Relaxed structures: ZrTi5C6

One point defect at a time was put into ZrTi5C6: C vacancy (site 2 of 3); Ti vacancy (site 2 of 3); Ti vacancy (site 3 of 3). The perfect cell has 48 atoms. Its lattice was held, and the atoms relaxed.

ZrTi5C6 (P-3m1), relaxed in r2SCAN:
{"group": "P-3m1", "cell": {"a": 3.112, "c": 15.208}, "sites": [["C", "2c", 0, 0, 0.2557], ["C", "2d", "1/3", "2/3", 0.4185], ["C", "2d", "1/3", "2/3", 0.9071], ["Ti", "1b", 0, 0, 0.5], ["Ti", "2d", "1/3", "2/3", 0.1741], ["Ti", "2d", "1/3", "2/3", 0.663], ["Zr", "1a", 0, 0, 0]]}

ZrTi5C6 (P-3m1), relaxed in PBEsol:
{"group": "P-3m1", "cell": {"a": 3.087, "c": 15.079}, "sites": [["C", "2c", 0, 0, 0.2558], ["C", "2d", "1/3", "2/3", 0.0933], ["C", "2d", "1/3", "2/3", 0.5814], ["Ti", "1b", 0, 0, 0.5], ["Ti", "2d", "1/3", "2/3", 0.3372], ["Ti", "2d", "1/3", "2/3", 0.8256], ["Zr", "1a", 0, 0, 0]]}

ZrTi5C6 (P-3m1), relaxed in r2SCAN+rVV10:
{"group": "P-3m1", "cell": {"a": 3.107, "c": 15.184}, "sites": [["C", "2c", 0, 0, 0.2557], ["C", "2d", "1/3", "2/3", 0.093], ["C", "2d", "1/3", "2/3", 0.5814], ["Ti", "1b", 0, 0, 0.5], ["Ti", "2d", "1/3", "2/3", 0.3371], ["Ti", "2d", "1/3", "2/3", 0.8258], ["Zr", "1a", 0, 0, 0]]}

A neutral C vacancy (site 2 of 3) in ZrTi5C6 (P-3m1), 48-atom cell, relaxed in r2SCAN:
{"group": "P3m1", "cell": {"a": 6.224, "c": 15.208}, "sites": [["C", "1a", 0, 0, 0.256], ["C", "1b", "1/3", "2/3", 0.0929], ["C", "1b", "1/3", "2/3", 0.5831], ["C", "1c", "2/3", "1/3", 0.4196], ["C", "1c", "2/3", "1/3", 0.9055], ["C", "3d", 0.1654, 0.3307, 0.9056], ["C", "3d", 0.1672, 0.3345, 0.4189], ["C", "3d", 0.33, 0.165, 0.5829], ["C", "3d", 0.3335, 0.1668, 0.093], ["C", "3d", 0.5001, 0.0001, 0.7443], ["C", "3d", 0.5001, 0.0003, 0.2558], ["Ti", "1a", 0, 0, 0.5009], ["Ti", "1b", "1/3", "2/3", 0.3367], ["Ti", "1b", "1/3", "2/3", 0.8252], ["Ti", "1c", "2/3", "1/3", 0.1747], ["Ti", "1c", "2/3", "1/3", 0.6638], ["Ti", "3d", 0.1664, 0.3328, 0.1745], ["Ti", "3d", 0.1731, 0.3461, 0.6588], ["Ti", "3d", 0.3322, 0.1661, 0.3363], ["Ti", "3d", 0.3456, 0.1728, 0.8296], ["Ti", "3d", 0.5015, 0.003, 0.4973], ["Zr", "1a", 0, 0, 0.9992], ["Zr", "3d", 0.0017, 0.5008, 0.0026]]}

A neutral C vacancy (site 2 of 3) in ZrTi5C6 (P-3m1), 48-atom cell, relaxed in PBEsol:
{"group": "P3m1", "cell": {"a": 6.174, "c": 15.079}, "sites": [["C", "1a", 0, 0, 0.2561], ["C", "1b", "1/3", "2/3", 0.0935], ["C", "1b", "1/3", "2/3", 0.5826], ["C", "1c", "2/3", "1/3", 0.4192], ["C", "1c", "2/3", "1/3", 0.9055], ["C", "3d", 0.1655, 0.3311, 0.9053], ["C", "3d", 0.1671, 0.3342, 0.4188], ["C", "3d", 0.3305, 0.1652, 0.5827], ["C", "3d", 0.3335, 0.1667, 0.0935], ["C", "3d", 0.5001, 0.0001, 0.7441], ["C", "3d", 0.5001, 0.0001, 0.2559], ["Ti", "1a", 0, 0, 0.5008], ["Ti", "1b", "1/3", "2/3", 0.3369], ["Ti", "1b", "1/3", "2/3", 0.825], ["Ti", "1c", "2/3", "1/3", 0.1748], ["Ti", "1c", "2/3", "1/3", 0.6636], ["Ti", "3d", 0.1665, 0.3329, 0.1747], ["Ti", "3d", 0.1727, 0.3455, 0.659], ["Ti", "3d", 0.3324, 0.1662, 0.3366], ["Ti", "3d", 0.3451, 0.1725, 0.829], ["Ti", "3d", 0.5013, 0.0027, 0.4977], ["Zr", "1a", 0, 0, 0.9992], ["Zr", "3d", 0.0015, 0.5007, 0.0023]]}

A neutral C vacancy (site 2 of 3) in ZrTi5C6 (P-3m1), 48-atom cell, relaxed in r2SCAN+rVV10:
{"group": "P3m1", "cell": {"a": 6.214, "c": 15.184}, "sites": [["C", "1a", 0, 0, 0.256], ["C", "1b", "1/3", "2/3", 0.093], ["C", "1b", "1/3", "2/3", 0.5831], ["C", "1c", "2/3", "1/3", 0.4196], ["C", "1c", "2/3", "1/3", 0.9055], ["C", "3d", 0.1654, 0.3308, 0.9055], ["C", "3d", 0.1672, 0.3344, 0.4189], ["C", "3d", 0.3301, 0.165, 0.5829], ["C", "3d", 0.3335, 0.1667, 0.0931], ["C", "3d", 0.5001, 0.0001, 0.7442], ["C", "3d", 0.5001, 0.0002, 0.2558], ["Ti", "1a", 0, 0, 0.5009], ["Ti", "1b", "1/3", "2/3", 0.3367], ["Ti", "1b", "1/3", "2/3", 0.8252], ["Ti", "1c", "2/3", "1/3", 0.1747], ["Ti", "1c", "2/3", "1/3", 0.6638], ["Ti", "3d", 0.1664, 0.3328, 0.1745], ["Ti", "3d", 0.1729, 0.3458, 0.6589], ["Ti", "3d", 0.3322, 0.1661, 0.3363], ["Ti", "3d", 0.3453, 0.1726, 0.8294], ["Ti", "3d", 0.5015, 0.0029, 0.4974], ["Zr", "1a", 0, 0, 0.9992], ["Zr", "3d", 0.0016, 0.5008, 0.0025]]}

A neutral Ti vacancy (site 2 of 3) in ZrTi5C6 (P-3m1), 48-atom cell, relaxed in r2SCAN (doubtful: the cell's symmetry or starting geometry may have kept it from a lower structure):
{"group": "P3m1", "cell": {"a": 6.224, "c": 15.208}, "sites": [["C", "1a", 0, 0, 0.4204], ["C", "1a", 0, 0, 0.9052], ["C", "1b", "1/3", "2/3", 0.2558], ["C", "1b", "1/3", "2/3", 0.7429], ["C", "1c", "2/3", "1/3", 0.0931], ["C", "1c", "2/3", "1/3", 0.5829], ["C", "3d", 0.1667, 0.3335, 0.0926], ["C", "3d", 0.1718, 0.3435, 0.5789], ["C", "3d", 0.3328, 0.1664, 0.2561], ["C", "3d", 0.3439, 0.1719, 0.7462], ["C", "3d", 0.5001, 0.0002, 0.4186], ["C", "3d", 0.5001, 0.0002, 0.9068], ["Ti", "1a", 0, 0, 0.1742], ["Ti", "1b", "1/3", "2/3", 0.4989], ["Ti", "1c", "2/3", "1/3", 0.3392], ["Ti", "1c", "2/3", "1/3", 0.8275], ["Ti", "3d", 0.164, 0.328, 0.8226], ["Ti", "3d", 0.1664, 0.3329, 0.3374], ["Ti", "3d", 0.3279, 0.1639, 0.5033], ["Ti", "3d", 0.5, 0.0001, 0.1742], ["Ti", "3d", 0.5001, 0.0003, 0.663], ["Zr", "1b", "1/3", "2/3", 0.9983], ["Zr", "3d", 0.3329, 0.1665, 0.9998]]}

A neutral Ti vacancy (site 2 of 3) in ZrTi5C6 (P-3m1), 48-atom cell, relaxed in PBEsol (doubtful: the cell's symmetry or starting geometry may have kept it from a lower structure):
{"group": "P3m1", "cell": {"a": 6.174, "c": 15.079}, "sites": [["C", "1a", 0, 0, 0.4203], ["C", "1a", 0, 0, 0.905], ["C", "1b", "1/3", "2/3", 0.256], ["C", "1b", "1/3", "2/3", 0.7429], ["C", "1c", "2/3", "1/3", 0.0934], ["C", "1c", "2/3", "1/3", 0.5827], ["C", "3d", 0.0001, 0.5001, 0.4191], ["C", "3d", 0.1667, 0.3335, 0.0929], ["C", "3d", 0.1708, 0.3416, 0.5798], ["C", "3d", 0.3331, 0.1665, 0.2563], ["C", "3d", 0.3419, 0.171, 0.7452], ["C", "3d", 0.5001, 0.0003, 0.906], ["Ti", "1a", 0, 0, 0.1744], ["Ti", "1b", "1/3", "2/3", 0.4991], ["Ti", "1c", "2/3", "1/3", 0.339], ["Ti", "1c", "2/3", "1/3", 0.827], ["Ti", "3d", 0.1645, 0.3289, 0.8227], ["Ti", "3d", 0.1664, 0.3327, 0.3375], ["Ti", "3d", 0.3289, 0.1644, 0.503], ["Ti", "3d", 0.5, 0.0001, 0.1744], ["Ti", "3d", 0.5001, 0.0001, 0.6628], ["Zr", "1b", "1/3", "2/3", 0.9986], ["Zr", "3d", 0.3329, 0.1665, 0.9998]]}

A neutral Ti vacancy (site 2 of 3) in ZrTi5C6 (P-3m1), 48-atom cell, relaxed in r2SCAN+rVV10 (doubtful: the cell's symmetry or starting geometry may have kept it from a lower structure):
{"group": "P3m1", "cell": {"a": 6.214, "c": 15.184}, "sites": [["C", "1a", 0, 0, 0.4203], ["C", "1a", 0, 0, 0.9052], ["C", "1b", "1/3", "2/3", 0.2558], ["C", "1b", "1/3", "2/3", 0.7429], ["C", "1c", "2/3", "1/3", 0.0932], ["C", "1c", "2/3", "1/3", 0.5829], ["C", "3d", 0.1667, 0.3335, 0.0927], ["C", "3d", 0.1715, 0.343, 0.5791], ["C", "3d", 0.3328, 0.1664, 0.2561], ["C", "3d", 0.3433, 0.1717, 0.746], ["C", "3d", 0.5, 0.0001, 0.4187], ["C", "3d", 0.5001, 0.0002, 0.9066], ["Ti", "1a", 0, 0, 0.1743], ["Ti", "1b", "1/3", "2/3", 0.499], ["Ti", "1c", "2/3", "1/3", 0.3392], ["Ti", "1c", "2/3", "1/3", 0.8274], ["Ti", "3d", 0.1641, 0.3281, 0.8226], ["Ti", "3d", 0.1664, 0.3329, 0.3374], ["Ti", "3d", 0.328, 0.164, 0.5033], ["Ti", "3d", 0.5, 0.0001, 0.1742], ["Ti", "3d", 0.5001, 0.0002, 0.663], ["Zr", "1b", "1/3", "2/3", 0.9983], ["Zr", "3d", 0.3329, 0.1665, 0.9998]]}

A neutral Ti vacancy (site 3 of 3) in ZrTi5C6 (P-3m1), 48-atom cell, relaxed in r2SCAN (doubtful: the cell's symmetry or starting geometry may have kept it from a lower structure):
{"group": "P-3m1", "cell": {"a": 6.224, "c": 15.208}, "sites": [["C", "2c", 0, 0, 0.2575], ["C", "2d", "1/3", "2/3", 0.093], ["C", "2d", "1/3", "2/3", 0.5799], ["C", "6i", 0.0002, 0.5001, 0.7442], ["C", "6i", 0.1664, 0.3328, 0.9066], ["C", "6i", 0.1718, 0.3437, 0.4163], ["Ti", "2d", "1/3", "2/3", 0.3357], ["Ti", "2d", "1/3", "2/3", 0.8239], ["Ti", "3f", 0, 0.5, 0.5], ["Ti", "6i", 0.164, 0.328, 0.6596], ["Ti", "6i", 0.1664, 0.3328, 0.1744], ["Zr", "1a", 0, 0, 0], ["Zr", "3e", 0, 0.5, 0]]}

A neutral Ti vacancy (site 3 of 3) in ZrTi5C6 (P-3m1), 48-atom cell, relaxed in PBEsol (doubtful: the cell's symmetry or starting geometry may have kept it from a lower structure):
{"group": "P-3m1", "cell": {"a": 6.174, "c": 15.079}, "sites": [["C", "2c", 0, 0, 0.2576], ["C", "2d", "1/3", "2/3", 0.0934], ["C", "2d", "1/3", "2/3", 0.5801], ["C", "6i", 0.0001, 0.5001, 0.2564], ["C", "6i", 0.1665, 0.3331, 0.9062], ["C", "6i", 0.1708, 0.3417, 0.4172], ["Ti", "2d", "1/3", "2/3", 0.3361], ["Ti", "2d", "1/3", "2/3", 0.824], ["Ti", "3f", 0, 0.5, 0.5], ["Ti", "6i", 0.1645, 0.3289, 0.6598], ["Ti", "6i", 0.1663, 0.3327, 0.1746], ["Zr", "1a", 0, 0, 0], ["Zr", "3e", 0, 0.5, 0]]}

A neutral Ti vacancy (site 3 of 3) in ZrTi5C6 (P-3m1), 48-atom cell, relaxed in r2SCAN+rVV10 (doubtful: the cell's symmetry or starting geometry may have kept it from a lower structure):
{"group": "P-3m1", "cell": {"a": 6.214, "c": 15.184}, "sites": [["C", "2c", 0, 0, 0.2575], ["C", "2d", "1/3", "2/3", 0.093], ["C", "2d", "1/3", "2/3", 0.58], ["C", "6i", 0.0001, 0.5, 0.7441], ["C", "6i", 0.1664, 0.3329, 0.9066], ["C", "6i", 0.1716, 0.3432, 0.4165], ["Ti", "2d", "1/3", "2/3", 0.3358], ["Ti", "2d", "1/3", "2/3", 0.8239], ["Ti", "3f", 0, 0.5, 0.5], ["Ti", "6i", 0.164, 0.3281, 0.6596], ["Ti", "6i", 0.1664, 0.3328, 0.1744], ["Zr", "1a", 0, 0, 0], ["Zr", "3e", 0, 0.5, 0]]}
